Relaxed structures: Li2TeO4

In Li2TeO4, a fraction x of the Te atoms was replaced by Se. Every composition used one cell of 28 atoms with 4 of these sites, and the atoms and the lattice relaxed.

Li2TeO4 (P4122), relaxed in PBEsol (VASP):
{"group": "P4_122", "cell": {"a": 6.053, "c": 8.335}, "sites": [["Li", "4b", 0.2903, 0.5, 0.75], ["Li", "4c", 0.2542, 0.2542, 0.375], ["O", "8d", 0.0192, 0.2257, 0.7649], ["O", "8d", 0.2331, 0.4702, 0.0052], ["Te", "4a", 0, 0.2703, 0]]}

Li2TeO4 (P4122), relaxed in SCAN (VASP):
{"group": "P4_122", "cell": {"a": 6.031, "c": 8.283}, "sites": [["Li", "4b", 0.2926, 0.5, 0.75], ["Li", "4c", 0.2541, 0.2541, 0.375], ["O", "8d", 0.0198, 0.225, 0.7653], ["O", "8d", 0.2323, 0.4703, 0.0048], ["Te", "4a", 0, 0.2706, 0]]}

Li8Te3SeO16 (P2), relaxed in SCAN (VASP):
{"group": "P2", "cell": {"a": 5.999, "b": 5.982, "c": 8.186, "beta": 90.52}, "sites": [["Li", "1c", 0.5, 0.293, 0], ["Li", "1d", 0.5, 0.713, 0.5], ["Li", "2e", 0.2517, 0.2572, 0.3759], ["Li", "2e", 0.2551, 0.7436, 0.1303], ["Li", "2e", 0.2803, 0.502, 0.7481], ["O", "2e", 0.016, 0.224, 0.763], ["O", "2e", 0.017, 0.7691, 0.7243], ["O", "2e", 0.2158, 0.5441, 0.4933], ["O", "2e", 0.2184, 0.9758, 0.5092], ["O", "2e", 0.2252, 0.016, 0.9828], ["O", "2e", 0.2325, 0.4703, 0.0047], ["O", "2e", 0.4655, 0.2349, 0.7372], ["O", "2e", 0.4686, 0.7648, 0.7522], ["Se", "1b", 0, 0.7268, 0.5], ["Te", "1a", 0, 0.268, 0], ["Te", "2e", 0.2674, 0.9979, 0.7442]]}

Li4TeSeO8 (P2221), relaxed in SCAN (VASP):
{"group": "P222_1", "cell": {"a": 5.932, "b": 5.966, "c": 8.075}, "sites": [["Li", "2b", 0.2876, 0.5, 0.5], ["Li", "2d", 0.5, 0.2689, 0.75], ["Li", "4e", 0.2594, 0.2525, 0.1298], ["O", "4e", 0.0209, 0.2184, 0.5107], ["O", "4e", 0.2297, 0.0133, 0.7266], ["O", "4e", 0.2378, 0.4641, 0.7602], ["O", "4e", 0.4559, 0.2164, 0.4934], ["Se", "2a", 0.2708, 0, 0.5], ["Te", "2c", 0, 0.2644, 0.75]]}

Li8TeSe3O16 (P2), relaxed in SCAN (VASP):
{"group": "P2", "cell": {"a": 5.895, "b": 5.912, "c": 7.979, "beta": 90.56}, "sites": [["Li", "1c", 0.5, 0.2683, 0], ["Li", "1d", 0.5, 0.7355, 0.5], ["Li", "2e", 0.2561, 0.2559, 0.3811], ["Li", "2e", 0.2608, 0.7457, 0.126], ["Li", "2e", 0.2754, 0.5026, 0.7487], ["O", "2e", 0.0174, 0.7766, 0.7277], ["O", "2e", 0.0176, 0.2177, 0.7581], ["O", "2e", 0.2205, 0.5488, 0.4892], ["O", "2e", 0.2229, 0.9823, 0.5177], ["O", "2e", 0.2293, 0.009, 0.9744], ["O", "2e", 0.2381, 0.4642, 0.0102], ["O", "2e", 0.4524, 0.2188, 0.7361], ["O", "2e", 0.4549, 0.7812, 0.7536], ["Se", "1b", 0, 0.7325, 0.5], ["Se", "2e", 0.2678, 0.9983, 0.7435], ["Te", "1a", 0, 0.2615, 0]]}

Li2SeO4 (P4122), relaxed in SCAN (VASP):
{"group": "P4_122", "cell": {"a": 5.855, "c": 7.873}, "sites": [["Li", "4b", 0.2638, 0.5, 0.75], ["Li", "4c", 0.2577, 0.2577, 0.375], ["O", "8d", 0.0137, 0.2222, 0.7697], ["O", "8d", 0.2213, 0.4512, 0.0109], ["Se", "4a", 0, 0.2646, 0]]}
